Relaxed structures: AgAlSe2

The amount of Co in AgAlSe2 was varied, by putting it in place of one Al atom in cells of 64, 40 and 16 atoms. In each cell the atoms and the lattice relaxed.

Co substituting for Al in AgAlSe2 (I-42d), 6.25% Co, spin-polarized, relaxed in r2SCAN (our DFT code):
{"group": "I-4", "cell": {"a": 11.985, "c": 21.878}, "sites": [["Ag", "2c", 0, 0.5, 0.25], ["Ag", "2d", 0, 0.5, 0.75], ["Ag", "4e", 0, 0, 0.25], ["Ag", "8g", 0.0001, 0.2497, 0.3753], ["Ag", "8g", 0.0026, 0.753, 0.8759], ["Ag", "8g", 0.2476, 0.7515, 0.9985], ["Al", "2b", 0, 0, 0.5], ["Al", "4f", 0, 0.5, 0.0001], ["Al", "8g", 0.0008, 0.7494, 0.6248], ["Al", "8g", 0.0015, 0.25, 0.125], ["Al", "8g", 0.2492, 0.2498, 0.7501], ["Co", "2a", 0, 0, 0], ["Se", "8g", 0.1034, 0.1239, 0.0619], ["Se", "8g", 0.1061, 0.1256, 0.5624], ["Se", "8g", 0.1063, 0.6254, 0.0624], ["Se", "8g", 0.1077, 0.6245, 0.5623], ["Se", "8g", 0.1248, 0.8567, 0.1871], ["Se", "8g", 0.1249, 0.3567, 0.6872], ["Se", "8g", 0.1251, 0.856, 0.6875], ["Se", "8g", 0.1257, 0.357, 0.1878]]}

Co substituting for Al in AgAlSe2 (I-42d), 6.25% Co, spin-polarized, relaxed in PBEsol (our DFT code):
{"group": "I-4", "cell": {"a": 11.793, "c": 22.036}, "sites": [["Ag", "2c", 0, 0.5, 0.25], ["Ag", "2d", 0, 0.5, 0.75], ["Ag", "4e", 0, 0, 0.2497], ["Ag", "8g", 0.0005, 0.2502, 0.3751], ["Ag", "8g", 0.0041, 0.7525, 0.876], ["Ag", "8g", 0.2476, 0.7512, 0.9981], ["Al", "2b", 0, 0, 0.5], ["Al", "4f", 0, 0.5, 0.0001], ["Al", "8g", 0.0013, 0.7494, 0.6246], ["Al", "8g", 0.0021, 0.249, 0.1244], ["Al", "8g", 0.2491, 0.2493, 0.7503], ["Co", "2a", 0, 0, 0], ["Se", "8g", 0.1059, 0.1221, 0.0606], ["Se", "8g", 0.1099, 0.1253, 0.5626], ["Se", "8g", 0.1099, 0.6257, 0.0624], ["Se", "8g", 0.112, 0.6244, 0.5621], ["Se", "8g", 0.1247, 0.3602, 0.6873], ["Se", "8g", 0.1249, 0.8609, 0.1866], ["Se", "8g", 0.1251, 0.8599, 0.6877], ["Se", "8g", 0.1255, 0.3604, 0.1877]]}

Co substituting for Al in AgAlSe2 (I-42d), 6.25% Co, spin-polarized, relaxed in HSE06 (our DFT code):
{"group": "I-4", "cell": {"a": 12.002, "c": 22.008}, "sites": [["Ag", "2c", 0, 0.5, 0.25], ["Ag", "2d", 0, 0.5, 0.75], ["Ag", "4e", 0, 0, 0.2499], ["Ag", "8g", 0.0002, 0.2499, 0.3752], ["Ag", "8g", 0.0013, 0.751, 0.8755], ["Ag", "8g", 0.2479, 0.7511, 0.999], ["Al", "2b", 0, 0, 0.5], ["Al", "4f", 0, 0.5, 0.0002], ["Al", "8g", 0.0006, 0.7496, 0.6247], ["Al", "8g", 0.0006, 0.2499, 0.1253], ["Al", "8g", 0.2496, 0.2501, 0.75], ["Co", "2a", 0, 0, 0], ["Se", "8g", 0.1032, 0.1234, 0.0628], ["Se", "8g", 0.1056, 0.6255, 0.0625], ["Se", "8g", 0.1058, 0.1254, 0.5624], ["Se", "8g", 0.1066, 0.6248, 0.5621], ["Se", "8g", 0.1248, 0.356, 0.6872], ["Se", "8g", 0.125, 0.8555, 0.6875], ["Se", "8g", 0.1252, 0.856, 0.1874], ["Se", "8g", 0.1254, 0.3561, 0.1878]]}

Co substituting for Al in AgAlSe2 (I-42d), 10% Co, spin-polarized, relaxed in r2SCAN (our DFT code):
{"group": "I-4", "cell": {"a": 13.384, "c": 10.947}, "sites": [["Ag", "2a", 0, 0, 0], ["Ag", "2d", 0, 0.5, 0.75], ["Ag", "8g", 0.0995, 0.7034, 0.5016], ["Ag", "8g", 0.1012, 0.1966, 0.2504], ["Al", "2c", 0, 0.5, 0.25], ["Al", "8g", 0.0988, 0.2009, 0.7502], ["Al", "8g", 0.0998, 0.6994, 0.0009], ["Co", "2b", 0, 0, 0.5], ["Se", "8g", 0.0334, 0.8595, 0.6242], ["Se", "8g", 0.0433, 0.3361, 0.8768], ["Se", "8g", 0.0569, 0.3637, 0.3742], ["Se", "8g", 0.0651, 0.8426, 0.1256], ["Se", "8g", 0.2347, 0.2578, 0.6248]]}

Co substituting for Al in AgAlSe2 (I-42d), 10% Co, spin-polarized, relaxed in PBEsol (our DFT code):
{"group": "I-4", "cell": {"a": 13.17, "c": 11.012}, "sites": [["Ag", "2a", 0, 0, 0], ["Ag", "2d", 0, 0.5, 0.75], ["Ag", "8g", 0.0995, 0.7026, 0.5032], ["Ag", "8g", 0.103, 0.1967, 0.2508], ["Al", "2c", 0, 0.5, 0.25], ["Al", "8g", 0.0978, 0.1999, 0.7487], ["Al", "8g", 0.0998, 0.7, 0.0014], ["Co", "2b", 0, 0, 0.5], ["Se", "8g", 0.0364, 0.86, 0.6213], ["Se", "8g", 0.0444, 0.3384, 0.8759], ["Se", "8g", 0.0553, 0.3605, 0.3745], ["Se", "8g", 0.0613, 0.8442, 0.1267], ["Se", "8g", 0.2375, 0.2558, 0.6241]]}

Co substituting for Al in AgAlSe2 (I-42d), 25% Co, spin-polarized, relaxed in r2SCAN (our DFT code):
16
Lattice="-2.9787 2.9712 -5.4891 2.9787 -2.9712 -5.4891 -5.9595 -5.9445 0" pbc="T T T"
Co -2.98 -5.944 -8.219
Ag -5.959 -2.973 -8.153
Se -4.459 -4.683 -6.856
Se -1.485 -1.293 -6.873
Al -5.96 -5.931 -5.488
Ag -8.877 -2.997 -5.492
Ag -3.041 -2.949 -5.492
Al -5.958 -0.015 -5.488
Se -1.295 -4.457 -4.122
Se -7.219 -4.448 -4.097
Se -4.699 -1.498 -4.097
Se 1.294 -1.487 -4.122
Al -0.001 -2.972 -2.757
Ag -2.979 -0.001 -2.839
Se -4.48 -4.234 -1.367
Se -1.495 -1.679 -1.384

Co substituting for Al in AgAlSe2 (I-42d), 25% Co, spin-polarized, relaxed in PBEsol (our DFT code):
16
Lattice="-2.9173 2.9119 -5.5206 2.9173 -2.9119 -5.5206 -5.8403 -5.8295 0" pbc="T T T"
Co -2.922 -5.828 -8.271
Ag -5.839 -2.916 -8.165
Se -4.31 -4.574 -6.927
Se -1.434 -1.305 -6.914
Al -5.817 -5.802 -5.52
Ag -2.965 -2.87 -5.523
Al -5.861 -0.03 -5.52
Ag -2.872 2.867 -5.523
Se -1.325 -4.373 -4.132
Se -7.071 -4.32 -4.102
Se -4.607 -1.513 -4.102
Se 1.322 -1.453 -4.132
Ag -2.919 -0.001 -2.892
Al -0.001 -2.913 -2.765
Se -4.45 -4.171 -1.406
Se -1.487 -1.61 -1.394

Co substituting for Al in AgAlSe2 (I-42d), 25% Co, spin-polarized, relaxed in r2SCAN+rVV10 (our DFT code):
16
Lattice="-2.9657 2.9607 -5.4537 2.9657 -2.9607 -5.4537 -5.9296 -5.9196 0" pbc="T T T"
Co -2.964 -5.92 -8.166
Ag -5.93 -2.959 -8.1
Se -4.432 -4.659 -6.816
Se -1.476 -1.296 -6.829
Al -5.926 -5.908 -5.452
Ag -8.833 -2.986 -5.456
Ag -3.027 -2.933 -5.456
Al -5.934 -0.011 -5.452
Se -7.185 -4.428 -4.068
Se -1.298 -4.437 -4.096
Se -4.676 -1.491 -4.068
Se 1.299 -1.483 -4.096
Ag -2.965 0 -2.822
Al 0 -2.96 -2.738
Se -4.462 -4.221 -1.362
Se -1.488 -1.664 -1.375

Co substituting for Al in AgAlSe2 (I-42d), 25% Co, spin-polarized, relaxed in HSE06 (our DFT code):
16
Lattice="-2.9932 2.9744 -5.5368 2.9932 -2.9744 -5.5368 -5.9951 -5.9577 0" pbc="T T T"
Co -3 -5.955 -8.285
Ag -5.993 -2.981 -8.236
Se -4.504 -4.673 -6.879
Se -1.493 -1.286 -6.944
Al -6.001 -5.944 -5.54
Ag -8.945 -3.019 -5.539
Ag -3.041 -2.943 -5.539
Al -5.984 -0.018 -5.54
Se -1.288 -4.467 -4.164
Se 1.284 -1.486 -4.164
Se -7.28 -4.483 -4.148
Se -4.705 -1.479 -4.148
Al -0.002 -2.977 -2.792
Ag -2.995 -0.002 -2.846
Se -1.505 -1.693 -1.407
Se -4.489 -4.263 -1.342

Co substituting for Al in AgAlSe2 (I-42d), 25% Co, spin-polarized, relaxed in r2SCANh (VASP):
16
Lattice="-2.97 2.9722 -5.478 2.97 -2.9722 -5.478 -5.9609 -5.9653 0" pbc="T T T"
Co -2.986 -5.96 -8.215
Ag -5.956 -2.988 -8.148
Se -1.481 -1.292 -6.858
Se -4.475 -4.697 -6.824
Al -5.971 -5.951 -5.475
Ag -8.891 -2.999 -5.484
Ag -3.021 -2.977 -5.484
Al -5.941 -0.024 -5.475
Se -7.236 -4.477 -4.106
Se -1.285 -4.471 -4.108
Se -4.675 -1.498 -4.106
Se 1.275 -1.484 -4.108
Ag -2.975 -0.005 -2.827
Al -0.005 -2.977 -2.747
Se -1.499 -1.69 -1.38
Se -4.466 -4.251 -1.346
